Relaxed structures: Hf3ZrO8

One point defect at a time was put into Hf3ZrO8: Zr vacancy; Hf vacancy (site 1 of 2). The perfect cell has 48 atoms. Its lattice was held, and the atoms relaxed.

A neutral Zr vacancy in Hf3ZrO8 (P-4m2), 48-atom cell, spin-polarized, relaxed in PBE (VASP):
{"group": "I-4m2", "cell": {"a": 7.194, "c": 20.967}, "sites": [["Hf", "2a", 0, 0, 0], ["Hf", "2b", 0, 0, 0.5], ["Hf", "4f", 0, 0.5, 0.5016], ["Hf", "16j", 0.2463, 0.2515, 0.3752], ["O", "8i", 0, 0.2259, 0.3276], ["O", "8i", 0, 0.2378, 0.8264], ["O", "8i", 0, 0.243, 0.1946], ["O", "8i", 0, 0.2493, 0.9511], ["O", "8i", 0, 0.2506, 0.0751], ["O", "8i", 0, 0.2508, 0.4511], ["O", "8i", 0, 0.2515, 0.5753], ["O", "8i", 0, 0.2595, 0.6992], ["Zr", "2d", 0, 0.5, 0.75], ["Zr", "4e", 0, 0, 0.2546]]}

A neutral Hf vacancy (site 1 of 2) in Hf3ZrO8 (P-4m2), 48-atom cell, spin-polarized, relaxed in PBE (VASP):
{"group": "I-4m2", "cell": {"a": 7.194, "c": 20.967}, "sites": [["Hf", "2c", 0, 0.5, 0.25], ["Hf", "4e", 0, 0, 0.2451], ["Hf", "16j", 0.2463, 0.2508, 0.8743], ["O", "8i", 0, 0.2241, 0.8267], ["O", "8i", 0, 0.2393, 0.3258], ["O", "8i", 0, 0.2405, 0.6959], ["O", "8i", 0, 0.2494, 0.4505], ["O", "8i", 0, 0.2506, 0.95], ["O", "8i", 0, 0.2509, 0.5765], ["O", "8i", 0, 0.2515, 0.0762], ["O", "8i", 0, 0.2596, 0.2002], ["Zr", "2a", 0, 0, 0], ["Zr", "2b", 0, 0, 0.5], ["Zr", "4f", 0, 0.5, 0.0013]]}
